Computed properties of WNi3Pt3Cu5 (Cm)

WNi3Pt3Cu5 was built from WPt6Cu5 (Cmmm) by replacing 50% of the Pt by Ni in an ordered pattern.

How was it computed?
Structure relaxed by r2SCAN in the program VASP. Relaxed separately: the machine-learned potential SevenNet-l3i5.

Computing times, on virtual CPUs of a shared Intel Xeon server
Method | k-points | One run
r2SCAN (VASP) | 9×9×4 | not given
r2SCAN (GPAW) | 9×9×4 | 16 min on 8 CPUs
OFR2 (VASP) | 9×9×4 | not given
SevenNet-l3i5 | n/a | under 1 s on 1 CPU
One run is the wall time to compute the 12-atom cell from scratch, at fixed geometry with those k-points, plus any analysis of its bands, orbitals and charges, which differs between methods.

The properties listed below are for a state with no moment on Ni. The density of states is a broadened average over interpolated bands, and can be 20% or more from the value at the Fermi level itself. A review of the runs doubts the density of states, as the average over energy may be far from the value at the Fermi level itself, and can even change the other way.

Where are the atoms?
The crystal is monoclinic (Cm). Its primitive cell in extended XYZ format, in Å:
12
Lattice="1.8715 -5.6551 0.0382 1.8715 5.6551 -0.0382 0 -0.0477 7.1694" pbc="T T T"
Cu 1.872 -5.638 3.55
Cu 1.872 -1.914 0.048
Cu 1.872 1.899 0.03
Cu 1.872 -1.889 3.58
Cu 1.872 1.816 3.524
W 1.872 -5.645 0.118
Ni 1.872 0.031 1.737
Ni 1.872 -3.826 1.787
Ni 1.872 3.739 5.379
Pt 1.872 -0.108 5.405
Pt 1.872 3.752 1.797
Pt 1.872 -3.742 5.383

What is known of its stability?
At 0 K, SevenNet-l3i5 finds no imaginary vibration in a supercell of 48 atoms.

What does the calculation predict?
Formation energy (eV/atom): r2SCAN gives −0.090, SevenNet-l3i5 gives −0.130
Volume per atom (Å³): r2SCAN gives 12.65, SevenNet-l3i5 gives 12.98
Bulk modulus (GPa): SevenNet-l3i5 gives 194
Density of states within 0.4 eV of E_F (states/eV per atom): r2SCAN gives 0.55

It has no band gap in r2SCAN.